Relaxed structures: BiFeO3

In BiFeO3, every Fe atom was replaced by Al, Sc or Ru. Each began in the structure of BiFeO3, and the atoms and the lattice relaxed within its symmetry.

BiScO3 (R3c), held on the lattice of BiFeO3, relaxed in PBEsol (VASP):
{"group": "R3c", "cell": {"a": 5.545, "c": 13.633}, "sites": [["Bi", "6a", 0, 0, 0.4928], ["O", "18b", 0.0887, 0.3579, 0.2873], ["Sc", "6a", 0, 0, 0.2222]]}
